Tetragonal Pt2CuGa from first principles

Pt2CuGa was built from Pt2CuZn (I4/mmm) by replacing Zn by Ga.

Method
Structure relaxed by r2SCAN in our DFT code. Relaxed separately: PBEsol (our DFT code).

Computing times, on virtual CPUs of a shared AMD EPYC server
Method | k-points | One run
r2SCAN (our DFT code) | 13×13×13 | 42 s on 1 CPU
PBEsol (our DFT code) | 13×13×13 | 26 s on 1 CPU
OFR2 (VASP) | 13×13×13 | not given
r2SCAN+SOC (our DFT code) | 13×13×13 | 75 s on 2 CPUs
HSE06 (our DFT code) | 11×11×11 | 48 s on 8 CPUs
HSE12s (our DFT code) | 11×11×11 | 47 s on 8 CPUs
One run is the wall time to compute the 4-atom cell from scratch, at fixed geometry with those k-points, plus any analysis of its bands, orbitals and charges, which differs between methods.

The plasma energy is the unscreened one, from the bands' slopes on the Fermi surface, which was sampled on a fine grid of its own, and not on the k-mesh. It is not the plasmon's energy, which is shifted by transitions between bands. Among metals that have been measured, Drude fits to optical data mostly come within 10% of such values for simple and noble metals. They are up to about 40% lower for transition metals and their compounds, and lower still for strongly correlated ones. The mean over directions is a root mean square. Spin-orbit coupling can matter with Pt: in tests on metals with 5d elements, it lowered the plasma energy by 5% typically and 17% at most. The product ρλ of resistivity and mean free path follows from the Fermi surface alone, which was sampled on a fine grid of its own, and not on the k-mesh. It assumes one mean free path λ for all electrons, and gives neither ρ nor λ by itself. The smaller it is, the less resistivity a thin film's or wire's surfaces add. As a guide to real films it is rough: among metals that have been measured, fits to resistivity against thickness match it for some, and are larger for most, at times tenfold. The mean over directions is a harmonic one, and can be far from the value in any one direction: here the values in the basal plane and along c differ by a factor of up to 1.8. Spin-orbit coupling can matter with Pt: in tests on W and Pt, it raised ρλ by 10 to 25%.

Properties
Formation energy (eV/atom): r2SCAN gives −0.522, PBEsol gives −0.494
Volume per atom (Å³): r2SCAN gives 13.93, PBEsol gives 13.76
Drude plasma energy (mean over directions), in eV: r2SCAN gives 7.12, PBEsol gives 6.98
Resistivity times mean free path, ρλ (mean over directions), in 10⁻¹⁶ Ω m²: r2SCAN gives 10.50, PBEsol gives 10.37

It has no band gap in r2SCAN. It has none in HSE06 or HSE12s either.

Stability
At 0 K, the machine-learned potential PET-OMAD-S finds no imaginary vibration in a supercell of 32 atoms.

Structure
The crystal is tetragonal (I4/mmm). Its primitive cell in POSCAR format:
Pt2CuGa
1.0
-2.0002 2.0002 3.4813
2.0002 -2.0002 3.4813
2.0002 2.0002 -3.4813
Cu Ga Pt
1 1 2
Direct
0 0 0
0.5 0.5 0
0.75 0.25 0.5
0.25 0.75 0.5